Relaxed structures: AgSn2Bi

Films of AgSn2Bi were cut with (001), (010) or (100) faces. Each has the bulk's composition, and bare surfaces. Indices refer to the conventional cell of the ordered crystal (P21/m). The in-plane lattice was held at the bulk's, and all atoms relaxed.

AgSn2Bi (P21/m), relaxed in WC (SIESTA):
{"group": "P2_1/m", "cell": {"a": 4.236, "b": 8.724, "c": 5.872, "beta": 108.89}, "sites": [["Ag", "2e", 0.2205, 0.75, 0.4277], ["Bi", "2e", 0.0709, 0.25, 0.1314], ["Sn", "4f", 0.3532, 0.034, 0.7269]]}

The (001) surface of AgSn2Bi (P21/m), 11.1 Å film, relaxed in PBEsol (our DFT code):
16
Lattice="8.6355 0 0 0 4.1955 0 0 0 22.6194" pbc="T T F"
Bi 6.477 0.188 6.729
Sn 0.351 2.285 7.336
Sn 3.967 2.285 7.336
Ag 2.159 0.187 8.353
Ag 6.477 2.285 8.841
Sn 4.663 0.188 9.784
Sn 8.29 0.188 9.784
Bi 2.159 2.286 10.678
Bi 6.477 2.285 11.941
Sn 0.346 0.187 12.836
Sn 3.972 0.187 12.836
Ag 2.159 2.285 13.778
Ag 6.477 0.188 14.266
Sn 4.669 2.285 15.283
Sn 8.284 2.285 15.283
Bi 2.159 0.187 15.89

The (001) surface of AgSn2Bi (P21/m), 11.1 Å film, relaxed in WC (SIESTA):
16
Lattice="8.7224 0 0 0 4.2361 0 0 0 22.6194" pbc="T T F"
Bi 6.542 0.189 6.679
Sn 0.345 2.307 7.299
Sn 4.016 2.307 7.299
Ag 2.181 0.189 8.321
Ag 6.542 2.307 8.842
Sn 4.711 0.189 9.779
Sn 8.373 0.189 9.779
Bi 2.181 2.307 10.659
Bi 6.542 2.307 11.961
Sn 0.35 0.189 12.84
Sn 4.012 0.189 12.84
Ag 2.181 2.307 13.777
Ag 6.542 0.189 14.299
Sn 4.706 2.307 15.321
Sn 8.377 2.307 15.321
Bi 2.181 0.189 15.94

The (010) surface of AgSn2Bi (P21/m), 13.0 Å film, relaxed in PBEsol (our DFT code):
12
Lattice="5.8479 -0.0003 0 -1.3705 3.9653 0 0 0 25.3744" pbc="T T F"
Sn 0.508 2.43 6.972
Bi 3.678 3.645 8.121
Ag 2.277 0.857 8.458
Sn 0.754 2.553 10.264
Sn 3.838 1.494 10.799
Bi 0.827 0.346 12.687
Ag 2.423 3.216 12.687
Sn 3.838 1.494 14.576
Sn 0.754 2.553 15.11
Ag 2.277 0.857 16.916
Bi 3.678 3.645 17.254
Sn 0.508 2.43 18.402

The (010) surface of AgSn2Bi (P21/m), 13.0 Å film, relaxed in WC (SIESTA):
12
Lattice="5.8729 0.0039 0 -1.3736 4.0073 0 0 0 25.3744" pbc="T T F"
Sn 0.481 2.446 6.872
Bi 3.704 3.694 8.053
Ag 2.265 0.863 8.414
Sn 0.767 2.591 10.248
Sn 3.867 1.504 10.773
Bi 0.854 0.365 12.687
Ag 2.463 3.249 12.687
Sn 3.867 1.504 14.602
Sn 0.767 2.591 15.127
Ag 2.265 0.863 16.96
Bi 3.704 3.694 17.321
Sn 0.481 2.446 18.502

The (100) surface of AgSn2Bi (P21/m), 7.9 Å film, relaxed in PBEsol (our DFT code):
16
Lattice="8.6355 0 0 0 5.8479 0 0 0 19.7904" pbc="T T F"
Bi 2.159 1.333 6.772
Bi 6.477 0.384 7.306
Sn 0.503 3.856 7.418
Sn 3.815 3.856 7.418
Ag 6.477 3.222 8.213
Sn 0.235 0.807 9.138
Sn 4.082 0.807 9.138
Ag 2.159 4.583 9.64
Ag 6.477 5.376 10.151
Sn 4.553 3.304 10.652
Sn 8.4 3.304 10.652
Ag 2.159 0.889 11.577
Sn 4.821 0.255 12.372
Sn 8.132 0.255 12.372
Bi 2.159 3.728 12.485
Bi 6.477 2.778 13.019

The (100) surface of AgSn2Bi (P21/m), 7.9 Å film, relaxed in WC (SIESTA):
16
Lattice="8.7224 0 0 0 5.8729 0 0 0 19.7904" pbc="T T F"
Bi 2.181 1.359 6.722
Bi 6.542 0.379 7.266
Sn 0.5 3.881 7.384
Sn 3.862 3.881 7.384
Ag 6.542 3.219 8.24
Sn 0.243 0.817 9.111
Sn 4.118 0.817 9.111
Ag 2.181 4.593 9.638
Ag 6.542 5.409 10.152
Sn 4.604 3.311 10.679
Sn 8.48 3.311 10.679
Ag 2.181 0.909 11.55
Sn 4.861 0.247 12.406
Sn 8.223 0.247 12.406
Bi 2.181 3.75 12.524
Bi 6.542 2.769 13.068
